Relaxed structures: CdZn7S6Te2

One point defect at a time was put into CdZn7S6Te2: S vacancy (site 4 of 4); Cd interstitial; Li interstitial. The perfect cell has 32 atoms. Its lattice was held, and the atoms relaxed.

CdZn7S6Te2 (Cm), relaxed in r2SCAN:
{"group": "Cm", "cell": {"a": 13.725, "b": 7.983, "c": 6.532, "beta": 90.29}, "sites": [["Cd", "2a", 0.3477, 0, 0.0178], ["S", "2a", 0.3366, 0.5, 0.3743], ["S", "2a", 0.338, 0, 0.4044], ["S", "4b", 0.0797, 0.2503, 0.3711], ["S", "4b", 0.4182, 0.2651, 0.8692], ["Te", "2a", 0.1622, 0, 0.8645], ["Te", "2a", 0.166, 0.5, 0.8683], ["Zn", "2a", 0.1656, 0, 0.4659], ["Zn", "2a", 0.1666, 0.5, 0.4664], ["Zn", "2a", 0.3436, 0.5, 0.0128], ["Zn", "4b", 0.0711, 0.2493, 0.0152], ["Zn", "4b", 0.4178, 0.2548, 0.5073]]}

CdZn7S6Te2 (Cm), relaxed in PBEsol:
{"group": "Cm", "cell": {"a": 13.628, "b": 7.92, "c": 6.485, "beta": 90.23}, "sites": [["Cd", "2a", 0.3473, 0, 0.0181], ["S", "2a", 0.3368, 0.5, 0.3749], ["S", "2a", 0.338, 0, 0.4041], ["S", "4b", 0.0799, 0.2504, 0.3716], ["S", "4b", 0.4179, 0.2645, 0.8692], ["Te", "2a", 0.1621, 0, 0.8637], ["Te", "2a", 0.1665, 0.5, 0.8681], ["Zn", "2a", 0.1657, 0, 0.4646], ["Zn", "2a", 0.1669, 0.5, 0.4658], ["Zn", "2a", 0.3438, 0.5, 0.0137], ["Zn", "4b", 0.0708, 0.2498, 0.0155], ["Zn", "4b", 0.4179, 0.2547, 0.5072]]}

A neutral S vacancy (site 4 of 4) in CdZn7S6Te2 (Cm), 32-atom cell, relaxed in r2SCAN:
31
Lattice="0 7.9834 0 -6.8464 -3.9917 6.5143 6.879 -3.9917 6.5488" pbc="T T T"
S -1.104 6.141 1.067
Zn -0.83 2.474 3.054
Zn 2.361 4.02 3.397
Zn 2.29 -0.045 3.479
Zn -1.282 -1.568 3.745
S -2.232 4.044 3.952
S 1.159 -2.029 4.113
S 1.173 2.034 4.109
Zn -1.985 -0.322 5.854
Zn -5.848 -1.957 6.438
Zn 1.039 -2.045 6.43
Cd 4.819 0.132 6.427
Zn -5.899 1.963 6.546
Zn 0.971 1.982 6.46
Cd -2.038 3.867 6.485
Zn 4.833 3.94 6.526
Te -4.384 -0.009 7.239
S -1.142 1.671 7.275
Te -4.619 -3.982 7.396
Te 2.351 -4.029 7.436
S -1.062 -1.973 7.384
S 5.764 -2.043 7.39
Te 2.265 -0.024 7.402
Zn -1.177 1.859 9.648
Zn -1.164 -1.966 9.717
Zn 1.692 -4.013 9.909
Zn 2.322 -0.045 9.99
S -2.189 -4.032 10.408
S 1.021 -6.078 10.643
S 1.031 -1.971 10.713
S -2.221 -0.037 10.663

A neutral S vacancy (site 4 of 4) in CdZn7S6Te2 (Cm), 32-atom cell, relaxed in PBEsol:
31
Lattice="0 7.9204 0 -6.8007 -3.9602 6.4715 6.8269 -3.9602 6.4993" pbc="T T T"
S -1.103 6.087 1.077
Zn -0.832 2.436 3.043
Zn 2.344 3.985 3.371
Zn 2.275 -0.041 3.464
Zn -1.267 -1.568 3.687
S -2.214 4.025 3.928
S 1.144 -2.013 4.075
S 1.17 2.017 4.085
Zn -1.971 -0.312 5.788
Zn 1.018 -2.03 6.378
Zn -5.815 -1.933 6.398
Cd 4.775 0.129 6.382
Zn 0.951 1.975 6.418
Cd -2.031 3.837 6.438
Zn -5.864 1.94 6.51
Zn 4.798 3.907 6.47
Te -4.335 -0.007 7.187
S -1.155 1.649 7.217
S -1.071 -1.95 7.323
S 5.711 -2.026 7.335
Te 2.336 -3.993 7.379
Te -4.591 -3.949 7.352
Te 2.24 -0.023 7.353
Zn -1.153 -1.953 9.647
Zn -1.172 1.849 9.578
Zn 1.701 -3.982 9.849
Zn 2.301 -0.044 9.931
S -2.174 -3.999 10.34
S 1.009 -6.034 10.569
S 1.021 -1.951 10.646
S -2.205 -0.038 10.586

A neutral Cd interstitial in CdZn7S6Te2 (Cm), 32-atom cell, relaxed in r2SCAN:
33
Lattice="0 7.9834 0 -6.8464 -3.9917 6.5143 6.879 -3.9917 6.5488" pbc="T T T"
Zn -1.136 1.924 3.221
Zn -1.375 5.973 3.224
Zn 2.279 -0.06 3.542
Zn 2.159 3.934 3.464
S -2.282 3.914 3.916
S 0.758 -2.114 4.052
S -2.283 0.01 4.092
S 1.093 1.933 4.137
Cd 3.389 -1.963 5.041
Zn 0.907 -1.972 6.401
Zn -2.133 0.039 6.437
Cd 4.831 0.116 6.391
Cd -2.077 3.998 6.43
Zn 4.779 3.967 6.448
Zn -5.876 -2.003 6.465
Zn -5.852 2.023 6.475
Zn 1.012 1.981 6.454
Te 2.286 -3.977 7.42
S 5.745 -2.083 7.419
S -1.135 -1.841 7.351
Te -4.559 0.006 7.397
S -1.089 1.889 7.384
S 5.761 2.152 7.432
Te -4.605 -3.981 7.473
Te 2.244 -0.002 7.48
Zn -0.861 -1.92 9.672
Zn -1.002 1.985 9.74
Zn 2.306 -3.984 10.061
Zn 2.293 0.002 10.079
S -1.918 -3.843 10.332
S -2.068 -0.103 10.556
S 1.169 -5.986 10.696
S 1.233 -1.984 10.71

A neutral Cd interstitial in CdZn7S6Te2 (Cm), 32-atom cell, relaxed in PBEsol:
33
Lattice="0 7.9204 0 -6.8007 -3.9602 6.4715 6.8269 -3.9602 6.4993" pbc="T T T"
Zn -1.331 -1.954 3.205
Zn -1.109 1.934 3.211
Zn 2.259 -0.022 3.486
Zn 2.255 3.93 3.464
S -2.252 3.916 3.874
S 0.824 -2.019 3.999
S -2.265 0.032 4.061
S 1.107 1.959 4.102
Cd 3.374 -1.966 5.09
Zn 0.902 -1.973 6.349
Zn -5.851 -1.978 6.417
Zn -2.128 0.033 6.387
Cd 4.799 0.117 6.371
Zn -5.818 1.998 6.418
Zn 0.999 1.959 6.403
Cd -2.063 3.943 6.365
Zn 4.723 3.94 6.393
S -1.136 -1.85 7.276
S -1.088 1.865 7.336
Te 2.26 -3.962 7.392
Te -4.573 -3.946 7.39
S 5.698 -2.066 7.38
Te -4.528 0.006 7.352
Te 2.225 -0.013 7.431
S 5.72 2.144 7.374
Zn -0.885 -1.951 9.58
Zn -1.055 1.938 9.685
Zn 2.28 -3.97 10.005
Zn 2.265 0.001 10.022
S -2.011 -3.841 10.266
S -2.055 -0.148 10.461
S 1.119 -5.943 10.616
S 1.197 -1.987 10.618

A neutral Li interstitial in CdZn7S6Te2 (Cm), 32-atom cell, relaxed in r2SCAN:
33
Lattice="0 7.9834 0 -6.8464 -3.9917 6.5143 6.879 -3.9917 6.5488" pbc="T T T"
Zn -1.15 1.955 3.196
Zn -1.143 -1.945 3.297
Zn 2.223 0.046 3.444
Zn 2.238 3.932 3.452
S -2.207 3.993 3.867
S 1.133 -2.005 4.149
S -2.241 0.01 4.087
S 1.062 1.991 4.093
Li 3.401 -1.975 5.239
Zn -5.889 -2.006 6.375
Zn -2.138 0.005 6.439
Zn -5.816 2.02 6.395
Zn 0.998 1.964 6.41
Cd -2.034 3.978 6.384
Zn 0.913 -1.995 6.501
Cd 4.913 0.141 6.471
Zn 4.769 3.933 6.501
Te -4.589 -3.965 7.372
Te 2.296 -4.007 7.394
S 5.733 -2.1 7.364
S -1.149 -1.872 7.427
Te -4.577 -0.009 7.358
Te 2.294 -0.015 7.39
S -1.087 1.86 7.374
S 5.85 2.178 7.481
Zn -1.06 1.941 9.721
Zn -1.113 -1.981 9.797
Zn 2.31 -0.011 10.033
Zn 2.308 -3.989 10.055
S -2.245 -4.052 10.446
S 1.134 -5.996 10.608
S 1.115 -1.997 10.63
S -2.259 0.023 10.64

A neutral Li interstitial in CdZn7S6Te2 (Cm), 32-atom cell, relaxed in PBEsol:
33
Lattice="0 7.9204 0 -6.8007 -3.9602 6.4715 6.8269 -3.9602 6.4993" pbc="T T T"
Zn -1.141 1.939 3.17
Zn -1.135 -1.931 3.274
Zn 2.214 0.036 3.435
Zn 2.23 3.907 3.434
S -2.193 3.959 3.843
S 1.119 -1.992 4.114
S -2.226 0.012 4.052
S 1.055 1.975 4.056
Li 3.375 -1.961 5.263
Zn -5.857 -1.988 6.328
Zn -5.774 2.002 6.346
Cd -2.031 3.948 6.34
Zn 0.9 -1.984 6.449
Zn -2.126 0.008 6.387
Cd 4.87 0.144 6.417
Zn 0.98 1.95 6.356
Zn 4.735 3.897 6.441
Te 2.281 -3.98 7.339
Te -4.562 -3.931 7.33
S 5.68 -2.08 7.305
Te -4.544 -0.012 7.31
Te 2.273 -0.013 7.341
S -1.089 1.851 7.323
S -1.15 -1.858 7.371
S 5.809 2.158 7.425
Zn -1.108 -1.965 9.725
Zn -1.066 1.927 9.657
Zn 2.29 -3.958 9.983
Zn 2.291 -0.01 9.968
S -2.228 -4.012 10.371
S 1.12 -5.948 10.526
S 1.106 -1.981 10.545
S -2.241 0.017 10.555
